Computed properties of Hg4SnPb3S4 (P3m1)

This crystal was modelled from HgSnS (P3m1) by replacing 75% of the Sn by Pb in an ordered pattern.

How was it computed?
PBEsol: plane-wave DFT (our DFT code), gave the structure
HSE06: hybrid DFT (VASP), relaxed for itself
r2SCAN: meta-GGA DFT (VASP), relaxed for itself

Computing times, on virtual CPUs of a shared AMD EPYC server
Method | k-points | One run
PBEsol (our DFT code) | 5×4×4 | 58 s on 1 CPU
r2SCAN (VASP) | 5×4×4 | not given
HSE12s (VASP) | 3×2×2 | not given
HSE06 (VASP) | 3×2×2 | not given
HSE06 (our DFT code) | 3×2×2 | 63 s on 1 CPU
One run is the wall time to compute the 12-atom cell from scratch, at fixed geometry with those k-points, plus any analysis of its bands, orbitals and charges, which differs between methods. Semilocal runs correct the energies, forces and stresses of HSE12s (VASP), HSE06 (VASP) and HSE06 (our DFT code) for a coarse k-mesh, and a single run's time leaves them out.

Spin-orbit coupling is left out of the properties listed below, though the crystal holds Hg and Pb. The formation energy's elemental references include the S8 molecule. The HSE06 k-mesh is coarse, which can put its gap about 0.1 eV off.

Where are the atoms?
data_Hg4SnPb3S4
_symmetry_space_group_name_H-M 'P3m1'
_symmetry_Int_Tables_number 156
_cell_length_a 8.296
_cell_length_b 8.296
_cell_length_c 5.27
_cell_angle_alpha 90
_cell_angle_beta 90
_cell_angle_gamma 120
loop_
_atom_site_label
_atom_site_fract_x
_atom_site_fract_y
_atom_site_fract_z
S1 0 0 0.6327
S2 0.0213 0.5107 0.6342
Pb1 0.3264 0.1632 0.3642
Sn1 0.3333 0.6667 0.3678
Hg1 0.1717 0.3434 0.9794
Hg2 0.6667 0.3333 0.9574

What does the calculation predict?
Property | PBEsol | HSE06 | r2SCAN
Band gap (eV) | 0.07 | 1.00 | 0.65
Formation energy (eV/atom) | −0.246 | −0.240 | −0.309
Volume per atom (Å³) | 26.17 | 30.06 | 28.72
Bulk modulus (GPa) | 30 | n/a | n/a

The machine-learned potential PET-MAD-S 1.6 has no result, as it relaxes the crystal to another structure.

What is known of its stability?
At 0 K, PBEsol finds no imaginary vibration at the zone centre. Its PBEsol energy of mixing from HgSnS and HgPbS in the P3m1 structure is −5 meV/atom.